Relaxed structures from a DFT study of Nb on Si's site in SiO2 (P3221)

They can include metastable forms and reference structures, such as a clean host or a free molecule. Learned potentials proposed many of the starting structures, and made any amorphous part.

A periodic cell (NbO108Si53, charge -2, atomic moments summing to 0.7 μB), relaxed in r2SCAN:
162
Lattice="7.3794 -4.2605 -10.8317 0 8.521 -10.8317 7.3794 4.2605 10.8317" pbc="T T T"
O 7.544 5.305 -18.56
Nb 9.08 4.535 -17.918
O 5.692 3.573 -17.023
Si 6.254 2.225 -16.357
O 7.698 2.571 -15.713
O 7.777 6.112 -15.04
Si 8.671 2.042 -14.524
Si 6.306 6.281 -14.464
Si 11.177 6.362 -14.356
O 8.02 0.702 -13.911
O 5.79 4.887 -13.809
O 10.654 4.944 -13.774
O 8.751 3.165 -13.361
O 6.269 7.406 -13.287
O 11.336 7.36 -13.089
Si 7.185 0.065 -12.686
Si 4.828 4.284 -12.668
Si 9.678 4.294 -12.675
O 3.864 5.42 -12.057
O 6.241 1.182 -12.003
O 8.723 5.416 -12.014
O 8.236 -0.488 -11.606
O 10.573 3.637 -11.493
O 5.719 3.678 -11.46
O 3.184 7.868 -11.456
O 8.129 7.92 -11.463
O 13.251 7.922 -11.425
Si 8.686 -1.895 -10.94
Si 6.209 2.281 -10.817
Si 11.116 2.268 -10.841
Si 3.733 6.482 -10.839
Si 8.654 6.528 -10.846
O 7.676 2.483 -10.183
O 5.186 6.753 -10.184
O 10.107 6.752 -10.189
O 7.565 -2.441 -9.973
O 10.127 1.755 -9.673
O 2.765 5.849 -9.721
O 7.649 6.011 -9.69
O 5.203 1.815 -9.648
O 12.568 6.048 -9.648
Si 3.759 2.025 -8.969
Si 8.666 1.951 -9.017
Si 1.319 6.02 -9
Si 11.093 6.222 -9.026
Si 6.197 6.253 -9.03
Si 6.379 -2.406 -8.828
O 12.716 9.093 -8.563
O 10.58 4.799 -8.452
O 3.005 9.176 -8.543
O 8.158 0.57 -8.389
O 5.699 4.865 -8.381
O 8.151 9.137 -8.373
O 6.297 7.363 -7.861
O 6.251 -1.109 -7.797
O 3.836 3.133 -7.792
O 8.731 3.064 -7.839
O 11.072 7.254 -7.783
O 1.342 6.868 -7.678
Si 12.033 8.457 -7.271
Si 7.242 -0.022 -7.17
Si 9.685 4.212 -7.237
Si 4.769 4.305 -7.178
Si 7.227 8.504 -7.209
O 11.237 1.126 -6.592
O 6.346 1.208 -6.582
O 13.715 5.316 -6.639
O 8.769 5.364 -6.579
O 3.866 5.479 -6.571
O 6.294 9.626 -6.532
O 11.142 9.558 -6.492
O 3.251 -0.683 -6.052
O 0.833 3.602 -6.095
O 10.652 3.621 -6.084
O 8.183 7.869 -6.068
O 8.193 -0.543 -5.985
O 5.727 3.695 -6.022
O 3.109 7.986 -5.859
Si 3.779 -2.054 -5.384
Si 8.857 -1.98 -5.44
Si 1.337 2.239 -5.403
Si 11.168 2.238 -5.426
Si 6.279 2.305 -5.409
Si 8.694 6.487 -5.417
Si 3.716 6.603 -5.398
O 5.248 -1.806 -4.782
O 2.803 2.451 -4.77
O 12.63 2.47 -4.784
O 10.145 6.709 -4.754
O 5.204 6.78 -4.752
O 7.726 2.567 -4.74
O 10.172 -1.465 -4.553
O 7.67 6.005 -4.264
O 12.638 5.998 -4.337
O 5.285 1.79 -4.239
O 10.172 1.768 -4.246
O 2.759 5.943 -4.243
O 10.156 10.282 -4.191
O 5.244 10.358 -4.209
Si 3.817 1.97 -3.605
Si 8.723 2.018 -3.589
Si 13.621 2.005 -3.594
Si 11.207 6.237 -3.63
Si 6.21 6.255 -3.619
Si 8.681 10.547 -3.602
O 3.349 0.556 -2.982
O 5.695 4.869 -2.97
O 8.126 9.181 -2.951
O 13.131 0.619 -2.939
O 8.157 0.661 -2.939
O 10.721 4.864 -2.94
O 11.302 7.379 -2.491
O 8.733 11.698 -2.471
O 3.837 3.095 -2.443
O 8.846 3.12 -2.411
O 13.642 3.144 -2.45
O 6.305 7.357 -2.436
Si 2.342 0.02 -1.825
Si 7.204 0.022 -1.806
Si 9.796 4.25 -1.757
Si 4.752 4.261 -1.807
Si 7.213 8.521 -1.791
Si 12.262 0.028 -1.703
O 1.493 1.269 -1.293
O 6.264 1.164 -1.163
O 3.822 5.418 -1.179
O 11.36 1.186 -1.062
O 8.846 5.405 -1.146
O 6.259 9.626 -1.112
O 8.184 7.89 -0.666
O 5.689 3.662 -0.636
O 10.719 3.657 -0.583
Si 6.169 2.265 0.019
Si 8.69 6.519 0.013
Si 11.271 2.295 0.132
Si 6.256 10.762 0.051
O 2.732 2.664 0.597
O 5.192 6.781 0.648
O 7.622 2.496 0.678
O 10.11 6.785 0.722
O 7.721 10.894 0.684
O 12.642 2.565 0.861
O 5.135 1.757 1.139
O 10.107 1.766 1.14
O 7.637 5.983 1.12
Si 3.651 2.007 1.767
Si 8.67 1.995 1.799
Si 6.186 6.203 1.789
O 8.104 8.812 2.252
O 5.65 4.798 2.361
O 10.631 4.895 2.495
O 3.799 3.088 2.971
O 8.749 3.114 2.965
O 6.253 7.223 3.044
Si 4.751 4.217 3.578
Si 9.703 4.225 3.632
Si 7.242 8.4 3.557
O 8.757 5.347 4.301
O 5.735 3.632 4.721
Si 6.227 2.266 5.422
O 7.706 2.505 6.032
O 7.71 6.053 6.609

A periodic cell (NbO108Si53, atomic moments summing to 0.8 μB), relaxed in r2SCAN:
162
Lattice="7.3794 -4.2605 -10.8317 0 8.521 -10.8317 7.3794 4.2605 10.8317" pbc="T T T"
O 8.377 5.419 -17.129
O 5.733 3.612 -16.901
Si 6.262 2.228 -16.273
O 7.755 2.442 -15.682
O 7.692 6.278 -14.81
Si 8.712 1.983 -14.452
Si 11.112 6.271 -14.472
Si 6.163 6.36 -14.32
O 8.16 0.616 -13.801
O 10.577 4.9 -13.818
O 5.69 4.933 -13.748
O 8.715 3.131 -13.313
O 11.172 7.396 -13.31
O 6.127 7.482 -13.156
Si 9.651 4.27 -12.656
Si 7.218 0 -12.638
Si 4.752 4.267 -12.614
O 6.279 1.141 -11.99
O 3.793 5.387 -11.966
O 8.721 5.407 -11.993
O 8.159 -0.617 -11.475
O 5.695 3.649 -11.459
O 10.59 3.64 -11.5
O 13.07 7.848 -11.527
O 3.197 7.882 -11.457
O 8.133 7.915 -11.468
Si 6.214 2.262 -10.826
Si 3.733 6.511 -10.803
Si 8.665 6.529 -10.834
O 7.681 2.491 -10.202
O 5.194 6.753 -10.169
O 10.13 6.765 -10.199
O 10.138 1.74 -9.702
O 5.209 1.786 -9.655
O 7.668 6.018 -9.67
O 12.599 5.994 -9.717
O 7.754 -2.445 -9.596
O 2.738 5.995 -9.632
Si 1.195 6.131 -9.172
Si 11.154 6.262 -9.051
Si 6.262 -2.229 -9.004
Si 3.75 2.027 -9.01
Si 8.688 1.994 -9.042
Si 6.215 6.261 -9.017
O 3.413 9.033 -8.597
O 8.16 0.626 -8.373
O 5.689 4.886 -8.359
O 10.644 4.878 -8.402
O 8.187 9.146 -8.391
O 13.113 9.169 -8.375
O 0.995 7.364 -8.151
O 8.763 3.123 -7.889
O 6.313 7.383 -7.861
O 11.253 7.389 -7.897
O 6.283 -1.108 -7.838
O 3.802 3.149 -7.846
Si 7.2 0.058 -7.203
Si 4.729 4.3 -7.199
Si 9.707 4.257 -7.244
Nb 2.184 8.519 -7.222
Si 7.256 8.521 -7.221
Si 12.185 8.521 -7.222
O 11.182 1.112 -6.599
O 6.252 1.223 -6.614
O 8.783 5.412 -6.607
O 13.663 5.369 -6.609
O 3.8 5.476 -6.584
O 6.313 9.658 -6.582
O 11.252 9.652 -6.547
O 0.777 3.633 -6.07
O 10.629 3.624 -6.079
O 3.264 -0.619 -6.043
O 8.104 -0.501 -5.982
O 5.64 3.69 -6.009
O 8.185 7.895 -6.05
O 3.41 8.007 -5.845
Si 3.773 -2.002 -5.393
Si 11.131 2.234 -5.435
Si 1.308 2.265 -5.402
Si 6.19 2.298 -5.405
Si 8.744 6.514 -5.428
Si 8.574 -1.872 -5.273
Si 3.837 6.529 -5.348
O 10.116 -1.735 -4.812
O 7.655 2.523 -4.767
O 12.589 2.475 -4.79
O 5.343 6.64 -4.8
O 10.217 6.753 -4.812
O 5.219 -1.734 -4.726
O 2.758 2.519 -4.743
O 10.116 1.744 -4.275
O 5.194 10.289 -4.274
O 5.209 1.747 -4.244
O 2.827 6.01 -4.19
O 7.797 5.966 -4.236
O 12.667 6.015 -4.237
O 10.129 10.276 -4.246
Si 3.758 1.994 -3.583
Si 8.666 2 -3.615
Si 13.594 1.998 -3.618
Si 6.32 6.153 -3.622
Si 11.193 6.251 -3.62
Si 8.665 10.512 -3.61
O 8.124 0.619 -2.972
O 13.075 0.611 -2.985
O 5.762 4.779 -2.998
O 10.652 4.875 -2.974
O 8.133 9.127 -2.974
O 3.213 0.618 -2.946
O 13.658 3.12 -2.455
O 6.333 7.263 -2.456
O 11.232 7.374 -2.458
O 8.721 11.635 -2.452
O 3.857 3.095 -2.402
O 8.777 3.114 -2.447
Si 2.272 -0.01 -1.79
Si 7.191 0.049 -1.777
Si 12.132 -0.006 -1.83
Si 4.8 4.26 -1.806
Si 9.715 4.261 -1.806
Si 7.189 8.472 -1.835
O 6.124 9.56 -1.289
O 11.233 1.148 -1.155
O 6.334 1.258 -1.157
O 3.857 5.424 -1.211
O 8.778 5.409 -1.166
O 1.338 1.131 -1.135
O 10.649 3.645 -0.636
O 5.759 3.74 -0.612
O 8.119 7.903 -0.637
Si 6.163 10.681 -0.124
Si 1.332 2.276 0.007
Si 11.192 2.269 0.009
Si 6.319 2.367 0.01
Si 3.758 6.525 -0.031
Si 8.665 6.522 0.003
O 7.692 10.76 0.363
O 2.826 2.508 0.579
O 12.667 2.505 0.624
O 7.796 2.553 0.624
O 5.208 6.772 0.63
O 10.115 6.778 0.662
O 10.218 1.766 1.201
O 5.342 1.878 1.188
O 7.655 5.997 1.154
Si 3.837 1.99 1.736
Si 8.744 2.006 1.816
Si 6.19 6.222 1.792
O 5.641 4.83 2.396
O 8.107 9.02 2.371
O 10.629 4.897 2.466
O 3.799 3.046 2.971
O 8.782 3.109 2.994
O 6.25 7.299 2.999
Si 4.728 4.22 3.586
Si 9.706 4.264 3.631
Si 7.199 8.462 3.59
O 8.763 5.398 4.276
O 5.688 3.634 4.747
Si 6.214 2.26 5.406
O 7.667 2.502 6.059
O 7.681 6.028 6.591

A periodic cell (NbO48Si23, charge -1), relaxed in r2SCAN:
72
Lattice="-4.9196 -8.521 0 -9.8392 0 0 0 0 -10.8317" pbc="T T T"
Si -13.432 -6.264 -10.828
Si -6.131 -1.989 -10.783
O -9.549 -1.921 -10.373
O -11.947 -6.052 -10.232
O -6.984 -6.029 -10.243
O -4.653 -1.771 -10.18
O -9.434 -6.686 -9.701
O -2.183 -2.53 -9.734
O -4.554 -6.757 -9.625
O -7.124 -2.514 -9.625
Si -10.921 -6.598 -9.093
Si -8.644 -2.332 -9.092
Si -6.035 -6.524 -9.024
Si -3.623 -2.284 -9.046
O -11.301 -8.075 -8.585
O -9.138 -3.736 -8.452
O -6.58 -7.913 -8.413
O -4.101 -3.675 -8.393
O -8.789 -1.143 -8.044
O -10.935 -5.534 -7.861
O -5.994 -5.405 -7.866
O -3.532 -1.143 -7.91
Si -10.033 -4.339 -7.248
Si -5.061 -4.249 -7.208
Si -2.59 -0.019 -7.246
Nb -7.47 -0.094 -7.049
O -8.394 -7.362 -6.598
O -10.979 -3.202 -6.602
O -5.981 -3.092 -6.622
O -13.671 -7.552 -6.089
O -9.072 -4.903 -6.075
O -4.118 -4.906 -6.068
O -1.704 -0.689 -6.082
O -6.079 -0.096 -5.703
Si -6.151 -1.799 -5.566
Si -8.504 -6.264 -5.424
Si -1.206 -2.079 -5.434
Si -3.662 -6.204 -5.235
O -4.62 -1.898 -4.878
O -7.047 -5.982 -4.776
O -9.601 -1.814 -4.783
O -11.975 -5.98 -4.744
O -2.197 -2.583 -4.262
O -7.074 -2.351 -4.292
O -9.474 -6.762 -4.233
O -4.584 -6.451 -3.936
Si -3.686 -2.307 -3.673
Si -8.533 -2.24 -3.652
Si -10.958 -6.57 -3.631
Si -6.131 -6.425 -3.518
O -6.605 -7.874 -2.994
O -9.016 -3.644 -3.003
O -11.521 -7.917 -2.949
O -4.212 -3.647 -2.928
O -8.527 -1.124 -2.47
O -3.59 -1.129 -2.545
O -10.852 -5.475 -2.443
O -6.202 -5.344 -2.317
Si -9.954 -4.284 -1.855
Si -2.643 -0.019 -1.874
Si -5.142 -4.251 -1.759
Si -7.568 -0.008 -1.811
O -10.994 -3.201 -1.258
O -13.418 -7.384 -1.159
O -8.448 -7.374 -1.193
O -6.057 -3.103 -1.111
O -8.982 -4.842 -0.685
O -1.717 -0.683 -0.727
O -4.167 -4.895 -0.632
O -6.657 -0.626 -0.628
Si -8.451 -6.226 -0.053
Si -1.202 -2.076 -0.103

A periodic cell (NbO48Si23, charge +1), relaxed in HSE06:
72
Lattice="-4.9196 -8.521 0 -9.8392 0 0 0 0 -10.8317" pbc="T T T"
O -11.97 -5.972 -10.263
O -9.544 -1.894 -10.296
O -7.008 -5.999 -10.198
O -4.646 -1.719 -10.166
O -9.473 -6.682 -9.697
O -7.08 -2.522 -9.67
O -2.18 -2.515 -9.701
O -4.547 -6.752 -9.603
Si -10.942 -6.444 -9.132
Si -8.59 -2.449 -9.145
Si -6.032 -6.491 -9.008
Si -3.617 -2.235 -9.036
O -11.474 -7.89 -8.549
O -9.078 -3.811 -8.465
O -6.545 -7.872 -8.361
O -4.141 -3.602 -8.368
O -10.967 -5.462 -7.855
O -8.652 -1.331 -7.929
O -3.515 -1.114 -7.884
O -5.974 -5.375 -7.838
Si -10 -4.324 -7.232
Si -5.082 -4.196 -7.211
Nb -7.634 0.001 -7.22
Si -2.566 0 -7.221
O -8.435 -7.406 -6.56
O -10.892 -3.143 -6.607
O -6.048 -3.055 -6.59
O -13.571 -7.189 -6.518
O -9.064 -4.92 -6.072
O -1.627 -0.649 -6.08
O -4.164 -4.711 -5.975
O -6.558 -0.631 -5.889
Si -8.538 -6.287 -5.406
Si -10.952 -2.03 -5.435
Si -3.672 -6.073 -5.299
Si -6.024 -2.077 -5.31
O -12.001 -6 -4.774
O -9.468 -1.77 -4.839
O -7.101 -6.009 -4.741
O -4.555 -1.84 -4.744
O -9.567 -6.804 -4.277
O -7.051 -2.554 -4.18
O -2.089 -2.524 -4.247
O -4.624 -6.631 -4.149
Si -11.003 -6.543 -3.608
Si -6.115 -6.471 -3.554
Si -8.537 -2.273 -3.608
Si -3.538 -2.304 -3.576
O -11.562 -7.914 -2.982
O -6.572 -7.888 -2.958
O -9.104 -3.644 -3.005
O -4.083 -3.677 -2.931
O -8.495 -1.144 -2.459
O -10.907 -5.453 -2.433
O -6.073 -5.348 -2.403
O -3.501 -1.156 -2.446
Si -9.998 -4.278 -1.825
Si -5.077 -4.243 -1.786
Si -7.568 0 -1.805
Si -2.583 0 -1.805
O -13.415 -7.376 -1.153
O -8.422 -7.364 -1.166
O -10.994 -3.173 -1.21
O -5.986 -3.066 -1.179
O -9.006 -4.845 -0.678
O -4.186 -4.877 -0.604
O -6.644 -0.607 -0.628
O -1.656 -0.633 -0.649
Si -1.196 -2.052 -0.056
Si -8.458 -6.218 -0.035
Si -3.617 -6.249 -0.003
Si -6.083 -1.978 -0.004

A periodic cell (NbO48Si23, net moment 1 μB), relaxed in HSE06:
72
Lattice="-4.9196 -8.521 0 -9.8392 0 0 0 0 -10.8317" pbc="T T T"
Si -13.436 -6.26 -10.808
Si -6.102 -1.974 -10.798
O -9.53 -2.018 -10.429
O -11.946 -6.029 -10.243
O -6.994 -5.979 -10.223
O -4.65 -1.718 -10.157
O -9.434 -6.662 -9.692
O -2.186 -2.536 -9.736
O -4.551 -6.704 -9.579
O -7.099 -2.518 -9.646
Si -8.632 -2.394 -9.154
Si -10.92 -6.551 -9.11
Si -6.04 -6.449 -9.002
Si -3.609 -2.236 -9.042
O -11.341 -8.021 -8.603
O -6.55 -7.829 -8.355
O -9.103 -3.763 -8.45
O -4.125 -3.595 -8.352
O -8.806 -1.178 -8.119
O -10.942 -5.519 -7.857
O -6.019 -5.311 -7.856
O -3.475 -1.106 -7.909
Si -10.009 -4.35 -7.247
Si -5.091 -4.17 -7.197
Nb -7.627 -0.007 -7.219
Si -2.54 0.001 -7.22
O -10.935 -3.205 -6.591
O -6.021 -2.996 -6.588
O -8.397 -7.415 -6.532
O -13.721 -7.341 -6.335
O -9.048 -4.927 -6.088
O -1.629 -0.689 -6.085
O -4.192 -4.76 -5.991
O -6.423 -0.501 -5.83
Si -8.53 -6.285 -5.399
Si -10.955 -2.07 -5.441
Si -3.713 -6.131 -5.294
Si -5.998 -1.972 -5.329
O -9.465 -1.818 -4.866
O -12.021 -6.006 -4.8
O -7.107 -5.987 -4.705
O -4.511 -1.863 -4.749
O -9.571 -6.804 -4.284
O -7.023 -2.499 -4.197
O -2.068 -2.542 -4.221
O -4.611 -6.515 -4.021
Si -11.023 -6.547 -3.645
Si -8.514 -2.263 -3.634
Si -3.527 -2.318 -3.567
Si -6.124 -6.428 -3.505
O -11.573 -7.895 -2.964
O -9.064 -3.634 -3.004
O -6.569 -7.868 -2.945
O -4.095 -3.672 -2.903
O -10.902 -5.445 -2.483
O -3.492 -1.154 -2.45
O -8.516 -1.121 -2.493
O -6.124 -5.322 -2.333
Si -10 -4.277 -1.861
Si -5.076 -4.243 -1.751
Si -7.584 0 -1.805
Si -2.58 0.001 -1.804
O -11.05 -3.195 -1.282
O -8.416 -7.366 -1.161
O -13.437 -7.399 -1.12
O -5.977 -3.072 -1.131
O -9.025 -4.851 -0.706
O -1.653 -0.651 -0.66
O -4.145 -4.887 -0.604
O -6.656 -0.626 -0.644
Si -11.046 -2.094 -0.106
Si -8.453 -6.203 -0.043

A periodic cell (NbO48Si23, charge -1), relaxed in HSE06:
72
Lattice="-4.9196 -8.521 0 -9.8392 0 0 0 0 -10.8317" pbc="T T T"
Si -11.011 -2.034 -10.802
Si -6.145 -2.033 -10.759
Si -8.417 -6.2 -10.71
O -12.047 -5.839 -10.193
O -4.764 -6.672 -10.072
O -9.581 -1.793 -10.11
O -4.694 -1.817 -10.102
O -7.06 -5.976 -9.948
O -9.594 -6.69 -9.707
O -2.218 -2.513 -9.677
O -7.154 -2.515 -9.598
Si -11.044 -6.446 -9.093
Si -8.629 -2.407 -8.959
Si -3.655 -2.323 -8.977
Si -5.89 -6.625 -8.884
O -6.774 -7.971 -8.517
O -11.643 -7.844 -8.549
O -9.165 -3.847 -8.474
O -4.099 -3.72 -8.333
O -4.504 -7.366 -7.862
O -10.994 -5.495 -7.78
O -6.003 -5.391 -7.797
O -3.583 -1.233 -7.792
O -8.671 -1.487 -7.64
Si -2.612 -0.064 -7.257
Nb -12.915 -8.262 -7.245
Si -10.005 -4.366 -7.195
Si -5.006 -4.332 -7.128
O -8.428 -7.468 -6.522
O -10.891 -3.216 -6.504
O -5.871 -3.14 -6.464
O -1.581 -0.671 -6.161
O -9.002 -4.955 -6.084
O -4.025 -4.996 -6.033
O -6.703 -0.614 -6.021
Si -13.308 -6.405 -5.389
Si -8.455 -6.31 -5.41
Si -10.966 -2.024 -5.42
Si -6.068 -1.934 -5.403
O -6.988 -6.052 -4.803
O -4.618 -1.568 -4.775
O -9.528 -1.766 -4.741
O -11.93 -5.972 -4.6
O -2.181 -2.408 -4.261
O -4.539 -6.802 -4.205
O -9.429 -6.75 -4.208
O -7.042 -2.5 -4.224
Si -5.996 -6.509 -3.611
Si -8.492 -2.233 -3.591
Si -3.635 -2.114 -3.632
Si -10.874 -6.539 -3.534
O -4.245 -3.475 -3.044
O -11.318 -7.969 -2.928
O -6.542 -7.86 -2.927
O -9.013 -3.597 -2.915
O -5.971 -5.353 -2.484
O -8.415 -1.077 -2.466
O -3.527 -1.042 -2.43
O -10.755 -5.469 -2.332
Si -5.08 -4.168 -1.86
Si -12.354 -8.5 -1.812
Si -7.474 -8.466 -1.76
Si -9.878 -4.267 -1.728
O -13.201 -7.246 -1.292
O -8.341 -7.319 -1.058
O -10.88 -3.17 -1.106
O -6.057 -3.124 -1.116
O -4.003 -4.729 -0.811
O -1.631 -0.661 -0.654
O -8.892 -4.815 -0.584
O -6.639 -0.642 -0.573
Si -3.59 -6.134 -0.145

A periodic cell (NbO48Si23, charge -2, net moment 1 μB), relaxed in HSE06:
72
Lattice="-4.9196 -8.521 0 -9.8392 0 0 0 0 -10.8317" pbc="T T T"
Si -10.988 -2.034 -10.783
Si -6.114 -2.007 -10.811
Si -8.408 -6.233 -10.681
O -12.037 -5.877 -10.191
O -9.547 -1.809 -10.128
O -4.67 -1.77 -10.14
O -4.747 -6.701 -9.976
O -7.049 -5.994 -9.924
O -9.612 -6.758 -9.733
O -7.121 -2.582 -9.712
O -2.212 -2.469 -9.654
Si -11.069 -6.551 -9.072
Si -8.563 -2.441 -8.994
Si -3.671 -2.305 -8.989
Si -5.9 -6.652 -8.805
O -11.712 -7.911 -8.561
O -9.136 -3.901 -8.565
O -6.886 -7.967 -8.528
O -4.151 -3.707 -8.385
O -10.948 -5.533 -7.809
O -6.031 -5.361 -7.771
O -3.623 -1.259 -7.763
O -4.691 -7.412 -7.728
O -8.541 -1.583 -7.682
Si -9.96 -4.396 -7.271
Si -2.644 -0.09 -7.242
Nb -13.02 -8.213 -7.1
Si -5.051 -4.263 -7.139
O -10.848 -3.242 -6.569
O -8.444 -7.521 -6.453
O -5.934 -3.045 -6.542
O -1.573 -0.71 -6.194
O -8.959 -4.966 -6.138
O -4.07 -4.805 -5.983
O -6.785 -0.567 -5.851
Si -10.943 -2.067 -5.475
Si -8.467 -6.307 -5.404
Si -13.245 -6.24 -5.446
Si -6.117 -1.921 -5.389
O -7.006 -6.054 -4.788
O -9.522 -1.807 -4.76
O -4.645 -1.626 -4.757
O -11.942 -5.76 -4.524
O -2.169 -2.438 -4.323
O -9.472 -6.692 -4.209
O -4.502 -6.685 -4.238
O -7.049 -2.583 -4.212
Si -3.604 -2.138 -3.655
Si -5.955 -6.473 -3.632
Si -8.495 -2.265 -3.595
Si -10.915 -6.466 -3.528
O -11.396 -7.907 -2.972
O -4.134 -3.503 -3.005
O -6.469 -7.835 -2.928
O -9.041 -3.603 -2.886
O -5.97 -5.316 -2.501
O -8.419 -1.084 -2.495
O -3.461 -1.022 -2.493
O -10.74 -5.498 -2.249
Si -5.038 -4.175 -1.862
Si -12.384 -8.484 -1.838
Si -7.419 -8.458 -1.783
Si -9.869 -4.284 -1.676
O -13.265 -7.28 -1.259
O -5.99 -3.072 -1.185
O -8.291 -7.329 -1.061
O -10.888 -3.201 -1.06
O -4.034 -4.772 -0.765
O -1.592 -0.678 -0.681
O -8.859 -4.835 -0.56
O -6.616 -0.623 -0.635
Si -3.602 -6.173 -0.089

A periodic cell (NbO48Si23, charge +1), relaxed in DD-RSH-CAM:
72
Lattice="-4.9196 -8.521 0 -9.8392 0 0 0 0 -10.8317" pbc="T T T"
O -12.028 -5.983 -10.22
O -9.609 -1.916 -10.244
O -7.065 -6.014 -10.149
O -4.71 -1.728 -10.111
O -9.533 -6.66 -9.753
O -2.25 -2.5 -9.757
O -4.605 -6.739 -9.652
O -7.136 -2.508 -9.721
Si -10.96 -6.412 -9.139
Si -8.606 -2.425 -9.142
Si -6.045 -6.467 -9.008
Si -3.635 -2.204 -9.037
O -11.463 -7.827 -8.51
O -9.058 -3.754 -8.42
O -6.527 -7.81 -8.306
O -4.125 -3.534 -8.316
O -8.604 -1.29 -7.967
O -10.929 -5.41 -7.904
O -5.925 -5.333 -7.889
O -3.47 -1.063 -7.942
Nb -12.516 -8.52 -7.22
Si -9.968 -4.325 -7.233
Si -5.05 -4.196 -7.21
Si -2.535 0.001 -7.222
O -10.843 -3.186 -6.555
O -8.389 -7.457 -6.502
O -13.524 -7.23 -6.478
O -6.01 -3.108 -6.541
O -9.047 -4.988 -6.125
O -1.61 -0.711 -6.136
O -4.142 -4.767 -6.02
O -6.547 -0.694 -5.93
Si -8.555 -6.317 -5.405
Si -10.965 -2.054 -5.435
Si -3.688 -6.098 -5.302
Si -6.042 -2.109 -5.303
O -9.526 -1.782 -4.79
O -12.057 -6.014 -4.721
O -7.17 -6.023 -4.684
O -4.615 -1.862 -4.688
O -9.631 -6.794 -4.332
O -2.147 -2.508 -4.295
O -4.69 -6.609 -4.2
O -7.109 -2.542 -4.223
Si -11.017 -6.521 -3.608
Si -6.135 -6.439 -3.551
Si -3.55 -2.279 -3.576
Si -8.552 -2.246 -3.604
O -11.544 -7.858 -2.933
O -6.556 -7.824 -2.902
O -9.089 -3.583 -2.947
O -4.062 -3.618 -2.883
O -10.861 -5.412 -2.486
O -6.035 -5.296 -2.452
O -8.452 -1.099 -2.506
O -3.456 -1.11 -2.501
Si -9.968 -4.281 -1.823
Si -5.048 -4.24 -1.788
Si -7.538 0 -1.806
Si -2.553 0 -1.805
O -10.956 -3.224 -1.161
O -13.371 -7.422 -1.105
O -8.376 -7.41 -1.111
O -5.94 -3.107 -1.126
O -8.985 -4.904 -0.727
O -4.171 -4.939 -0.662
O -6.626 -0.664 -0.678
O -1.64 -0.698 -0.705
Si -1.216 -2.083 -0.06
Si -3.633 -6.275 -0.006
Si -8.47 -6.242 -0.035
Si -6.096 -2.001 -0.003

A periodic cell (NbO48Si23, net moment 1 μB), relaxed in DD-RSH-CAM:
72
Lattice="-4.9196 -8.521 0 -9.8392 0 0 0 0 -10.8317" pbc="T T T"
Si -13.448 -6.281 -10.817
Si -6.115 -1.992 -10.797
O -9.594 -2.046 -10.371
O -11.999 -6.02 -10.211
O -7.045 -5.997 -10.176
O -4.713 -1.717 -10.1
O -2.257 -2.522 -9.791
O -9.495 -6.637 -9.744
O -7.153 -2.5 -9.693
O -4.599 -6.697 -9.633
Si -10.942 -6.512 -9.121
Si -8.647 -2.376 -9.145
Si -6.043 -6.428 -9.005
Si -3.627 -2.2 -9.042
O -11.352 -7.948 -8.573
O -9.081 -3.717 -8.404
O -6.527 -7.767 -8.302
O -4.112 -3.52 -8.3
O -8.772 -1.154 -8.146
O -3.424 -1.053 -7.965
O -10.911 -5.468 -7.907
O -5.958 -5.27 -7.909
Si -9.977 -4.354 -7.247
Si -5.06 -4.166 -7.196
Nb -7.614 -0.005 -7.22
Si -2.501 0 -7.221
O -8.343 -7.468 -6.476
O -10.874 -3.246 -6.536
O -5.991 -3.049 -6.538
O -13.689 -7.365 -6.306
O -9.034 -5.002 -6.141
O -1.606 -0.751 -6.139
O -4.168 -4.805 -6.036
O -6.434 -0.574 -5.86
Si -8.547 -6.321 -5.398
Si -10.96 -2.091 -5.438
Si -3.729 -6.148 -5.301
Si -6.02 -2.01 -5.318
O -12.075 -6.024 -4.752
O -9.514 -1.825 -4.812
O -4.573 -1.887 -4.697
O -7.178 -6 -4.649
O -9.634 -6.804 -4.341
O -2.121 -2.523 -4.268
O -7.077 -2.505 -4.229
O -4.675 -6.483 -4.077
Si -11.037 -6.529 -3.647
Si -3.538 -2.293 -3.568
Si -8.527 -2.242 -3.625
Si -6.146 -6.395 -3.504
O -11.556 -7.843 -2.919
O -6.55 -7.804 -2.89
O -9.06 -3.573 -2.949
O -4.072 -3.614 -2.854
O -10.852 -5.411 -2.537
O -8.468 -1.084 -2.531
O -3.445 -1.108 -2.505
O -6.094 -5.269 -2.38
Si -9.974 -4.283 -1.858
Si -5.05 -4.237 -1.754
Si -7.553 0 -1.805
Si -2.546 0 -1.804
O -11.019 -3.249 -1.235
O -13.388 -7.437 -1.081
O -8.367 -7.412 -1.107
O -5.926 -3.107 -1.077
O -9.001 -4.908 -0.755
O -4.141 -4.949 -0.66
O -6.638 -0.678 -0.69
O -1.633 -0.716 -0.715
Si -1.228 -2.127 -0.107
Si -8.462 -6.228 -0.042
